Relaxed structures: As2Te3

In As2Te3, one Te atom in 18 (site 3 of 3) was replaced by V or Cr. All runs used one cell of 30 atoms, in which the atoms and the lattice relaxed.

V substituting for Te (site 3 of 3) in As2Te3 (C2/m), 1 in 18, spin-polarized, relaxed in r2SCAN+D3(BJ):
30
Lattice="7.1365 5.9234 0.0433 -7.1365 5.9234 -0.0433 -0.7815 0 10.0705" pbc="T T T"
Te -1.887 3.891 0.185
Te -1.887 7.956 0.185
Te 5.257 5.923 0.351
As 2.738 5.923 1.447
As -4.397 4.075 1.58
As -4.397 7.772 1.58
Te 0.042 1.949 2.678
Te 0.042 9.898 2.678
Te 0.112 5.923 2.797
Te -3.516 5.923 3.28
Te 3.583 3.969 3.369
Te 3.583 7.878 3.369
As 1.109 4.019 4.379
As -6.573 5.923 4.356
As 1.109 7.828 4.379
As 5.472 5.923 5.619
As -1.464 4.178 6.201
As -1.464 7.669 6.201
Te -4.101 3.971 6.446
Te 1.854 5.923 6.432
Te -4.101 7.875 6.446
Te -0.752 1.883 7.254
Te -0.752 9.963 7.254
V -0.335 5.923 7.883
As -3.72 5.923 8.48
As 3.497 3.917 8.674
As 3.497 7.93 8.674
Te 0.909 3.997 9.584
Te 0.909 7.85 9.584
Te -6.091 5.923 9.712

V substituting for Te (site 3 of 3) in As2Te3 (C2/m), 1 in 18, spin-polarized, relaxed in rVV10:
30
Lattice="7.0541 6.1623 -0.1892 -7.0541 6.1623 0.1892 -1.1022 0 10.3592" pbc="T T T"
Te 5.231 6.162 0.157
Te -1.835 4.012 0.332
Te -1.835 8.313 0.332
As 2.636 6.162 1.434
As -4.305 4.258 1.745
As -4.305 8.067 1.745
Te 0.005 6.162 2.71
Te -0.111 2 2.793
Te -0.111 10.325 2.793
Te 3.464 4.083 3.412
Te 3.464 8.242 3.412
Te -3.51 6.162 3.512
As 0.907 4.104 4.365
As 0.907 8.22 4.365
As -6.577 6.162 4.779
As 5.213 6.162 5.574
As -1.707 4.404 6.425
As -1.707 7.921 6.425
Te 1.759 6.162 6.572
Te -4.413 4.168 6.792
Te -4.413 8.157 6.792
Te -0.953 2 7.479
Te -0.953 10.325 7.479
V -0.405 6.162 7.898
As 3.164 4.115 8.823
As -3.948 6.162 8.787
As 3.164 8.21 8.823
Te 0.499 4.249 9.767
Te 0.499 8.076 9.767
Te -6.359 6.162 10.098

Cr substituting for Te (site 3 of 3) in As2Te3 (C2/m), 1 in 18, spin-polarized, relaxed in r2SCAN+D3(BJ):
30
Lattice="7.1487 5.9155 0.0479 -7.1487 5.9155 -0.0479 -0.7653 0 10.0353" pbc="T T T"
Te -1.897 3.89 0.186
Te -1.897 7.941 0.186
Te 5.239 5.915 0.321
As 2.735 5.915 1.432
As -4.464 4.062 1.575
As -4.464 7.769 1.575
Te 0.05 1.967 2.675
Te 0.05 9.864 2.675
Te 0.125 5.915 2.854
Te -3.558 5.915 3.258
Te 3.607 3.97 3.351
Te 3.607 7.861 3.351
As -6.608 5.915 4.336
As 1.163 4.029 4.436
As 1.163 7.802 4.436
As 5.46 5.915 5.614
As -1.43 4.185 6.15
As -1.43 7.646 6.15
Te -4.061 3.994 6.403
Te 1.954 5.915 6.429
Te -4.061 7.837 6.403
Te -0.734 1.89 7.232
Te -0.734 9.941 7.232
Cr -0.331 5.915 7.859
As -3.705 5.915 8.519
As 3.517 3.898 8.612
As 3.517 7.933 8.612
Te 0.914 3.982 9.504
Te 0.914 7.849 9.504
Te -6.12 5.915 9.661

Cr substituting for Te (site 3 of 3) in As2Te3 (C2/m), 1 in 18, spin-polarized, relaxed in rVV10:
30
Lattice="6.8408 6.2075 -0.2695 -6.8408 6.2075 0.2695 -1.1804 0 10.3904" pbc="T T T"
Te 5.131 6.208 0.034
Te -1.74 4.039 0.349
Te -1.74 8.376 0.349
As 2.61 6.208 1.38
As -4.182 4.276 1.788
As -4.182 8.139 1.788
Te -0.174 2.044 2.834
Te -0.074 6.208 2.771
Te -0.174 10.371 2.834
Te 3.421 4.14 3.41
Te 3.421 8.275 3.41
Te -3.423 6.208 3.607
As 0.845 4.202 4.471
As 0.845 8.213 4.471
As -6.439 6.208 4.845
As 4.899 6.208 5.5
As -1.726 4.409 6.352
As -1.726 8.006 6.352
Te 1.643 6.208 6.642
Te -4.426 4.197 6.855
Te -4.426 8.218 6.855
Te -1.021 2.032 7.488
Te -1.021 10.383 7.488
Cr -0.712 6.208 8.021
As 2.978 4.148 8.682
As 2.978 8.267 8.682
As -3.791 6.208 8.84
Te 0.375 4.264 9.779
Te 0.375 8.151 9.779
Te -6.25 6.208 10.2
